Relaxed structures: Sn2GeSi7

In Sn2GeSi7, every Si atom was replaced by C or Pb. Each began in the structure of Sn2GeSi7, and the atoms and the lattice relaxed within its symmetry.

Sn2GeSi7 (R3m), relaxed in PBEsol (Quantum ESPRESSO):
{"group": "R3m", "cell": {"a": 4.008, "c": 49.306}, "sites": [["Ge", "3a", 0, 0, 0.75], ["Si", "3a", 0, 0, 0.0989], ["Si", "3a", 0, 0, 0.2955], ["Si", "3a", 0, 0, 0.5048], ["Si", "3a", 0, 0, 0.5522], ["Si", "3a", 0, 0, 0.7015], ["Si", "3a", 0, 0, 0.9], ["Si", "3a", 0, 0, 0.9478], ["Sn", "3a", 0, 0, 0.1513], ["Sn", "3a", 0, 0, 0.3481]]}

Sn2GeSi7 (R3m), relaxed in LDA (our DFT code):
{"group": "R3m", "cell": {"a": 3.982, "c": 48.985}, "sites": [["Ge", "3a", 0, 0, 0.25], ["Si", "3a", 0, 0, 0.0522], ["Si", "3a", 0, 0, 0.1], ["Si", "3a", 0, 0, 0.2985], ["Si", "3a", 0, 0, 0.4478], ["Si", "3a", 0, 0, 0.4953], ["Si", "3a", 0, 0, 0.7044], ["Si", "3a", 0, 0, 0.9011], ["Sn", "3a", 0, 0, 0.6519], ["Sn", "3a", 0, 0, 0.8488]]}

Sn2GePb7 (R3m), unstable to distortion according to a learned potential, relaxed in LDA (our DFT code):
{"group": "R3m", "cell": {"a": 4.692, "c": 57.827}, "sites": [["Ge", "3a", 0, 0, 0.2496], ["Pb", "3a", 0, 0, 0.049], ["Pb", "3a", 0, 0, 0.0998], ["Pb", "3a", 0, 0, 0.2966], ["Pb", "3a", 0, 0, 0.452], ["Pb", "3a", 0, 0, 0.5031], ["Pb", "3a", 0, 0, 0.6966], ["Pb", "3a", 0, 0, 0.9032], ["Sn", "3a", 0, 0, 0.647], ["Sn", "3a", 0, 0, 0.8531]]}
